Relaxed structures: Pt3Au2

Shear strain was applied to Pt3Au2 between [11-20] and [0001]. The strain is the decrease of the right angle between them, in hundredths of a radian. Indices refer to the conventional cell of the ordered crystal (R-3m). On the cubic axes of the simpler crystal in which Pt and Au aren't told apart, [0001] is of the type <111> and [11-20] is of the type <110>. Only the atoms relaxed in the strained cells.

Pt3Au2 (R-3m), relaxed in BEEF-vdW (VASP):
{"group": "R-3m", "cell": {"a": 2.86, "c": 35.781}, "sites": [["Au", "6c", 0, 0, 0.4007], ["Pt", "3a", 0, 0, 0], ["Pt", "6c", 0, 0, 0.1989]]}

Pt3Au2 (R-3m), relaxed in HSE06 (our DFT code):
{"group": "R-3m", "cell": {"a": 2.793, "c": 35.565}, "sites": [["Au", "6c", 0, 0, 0.4005], ["Pt", "3a", 0, 0, 0], ["Pt", "6c", 0, 0, 0.1992]]}

Pt3Au2 (R-3m), +1.5% shear strain between [11-20] and [0001], relaxed in r2SCAN (our DFT code):
{"group": "P-1", "cell": {"a": 2.812, "b": 2.812, "c": 11.85, "alpha": 83.62, "beta": 89.57, "gamma": 60.0}, "sites": [["Au", "2i", 0.4019, 0.1973, 0.2018], ["Pt", "1a", 0, 0, 0], ["Pt", "2i", 0.1974, 0.6037, 0.5971]]}

Pt3Au2 (R-3m), +1.5% shear strain between [11-20] and [0001], relaxed in PBEsol (our DFT code):
{"group": "P-1", "cell": {"a": 2.796, "b": 2.796, "c": 11.728, "alpha": 83.58, "beta": 89.57, "gamma": 60.0}, "sites": [["Au", "2i", 0.4017, 0.1976, 0.2016], ["Pt", "1a", 0, 0, 0], ["Pt", "2i", 0.1975, 0.6036, 0.5973]]}

Pt3Au2 (R-3m), +1.5% shear strain between [11-20] and [0001], relaxed in HSE06 (our DFT code):
{"group": "P-1", "cell": {"a": 2.793, "b": 2.793, "c": 11.944, "alpha": 83.71, "beta": 89.57, "gamma": 60.0}, "sites": [["Au", "2i", 0.4013, 0.198, 0.2016], ["Pt", "1a", 0, 0, 0], ["Pt", "2i", 0.1977, 0.6033, 0.5975]]}

Pt3Au2 (R-3m), +3% shear strain between [11-20] and [0001], relaxed in r2SCAN (our DFT code):
{"group": "P-1", "cell": {"a": 2.812, "b": 2.812, "c": 11.831, "alpha": 84.03, "beta": 89.15, "gamma": 60.01}, "sites": [["Au", "2i", 0.403, 0.1956, 0.2018], ["Pt", "1a", 0, 0, 0], ["Pt", "2i", 0.1958, 0.6057, 0.5971]]}

Pt3Au2 (R-3m), +3% shear strain between [11-20] and [0001], relaxed in PBEsol (our DFT code):
{"group": "P-1", "cell": {"a": 2.796, "b": 2.796, "c": 11.708, "alpha": 84.0, "beta": 89.15, "gamma": 60.01}, "sites": [["Au", "2i", 0.4028, 0.196, 0.2016], ["Pt", "1a", 0, 0, 0], ["Pt", "2i", 0.1959, 0.6055, 0.5973]]}

Pt3Au2 (R-3m), +3% shear strain between [11-20] and [0001], relaxed in HSE06 (our DFT code):
{"group": "P-1", "cell": {"a": 2.793, "b": 2.793, "c": 11.924, "alpha": 84.13, "beta": 89.15, "gamma": 60.01}, "sites": [["Au", "2i", 0.4021, 0.1968, 0.2016], ["Pt", "1a", 0, 0, 0], ["Pt", "2i", 0.1962, 0.6053, 0.5975]]}

Pt3Au2 (R-3m), +4.5% shear strain between [11-20] and [0001], relaxed in r2SCAN (our DFT code):
{"group": "P-1", "cell": {"a": 2.812, "b": 2.812, "c": 11.811, "alpha": 84.45, "beta": 88.72, "gamma": 60.01}, "sites": [["Au", "2i", 0.4042, 0.1935, 0.2019], ["Pt", "1a", 0, 0, 0], ["Pt", "2i", 0.1942, 0.6079, 0.5971]]}

Pt3Au2 (R-3m), +4.5% shear strain between [11-20] and [0001], relaxed in PBEsol (our DFT code):
{"group": "P-1", "cell": {"a": 2.796, "b": 2.796, "c": 11.689, "alpha": 84.42, "beta": 88.72, "gamma": 60.01}, "sites": [["Au", "2i", 0.4038, 0.1941, 0.2016], ["Pt", "1a", 0, 0, 0], ["Pt", "2i", 0.1944, 0.6077, 0.5973]]}

Pt3Au2 (R-3m), +4.5% shear strain between [11-20] and [0001], relaxed in BEEF-vdW (VASP):
{"group": "P-1", "cell": {"a": 2.86, "b": 2.86, "c": 11.98, "alpha": 88.72, "beta": 84.43, "gamma": 60.01}, "sites": [["Au", "2i", 0.1936, 0.4042, 0.202], ["Pt", "1a", 0, 0, 0], ["Pt", "2i", 0.3921, 0.8057, 0.4032]]}

Pt3Au2 (R-3m), +4.5% shear strain between [11-20] and [0001], relaxed in HSE06 (our DFT code):
{"group": "P-1", "cell": {"a": 2.793, "b": 2.793, "c": 11.905, "alpha": 84.55, "beta": 88.72, "gamma": 60.01}, "sites": [["Au", "2i", 0.4029, 0.1951, 0.2017], ["Pt", "1a", 0, 0, 0], ["Pt", "2i", 0.1948, 0.6074, 0.5974]]}
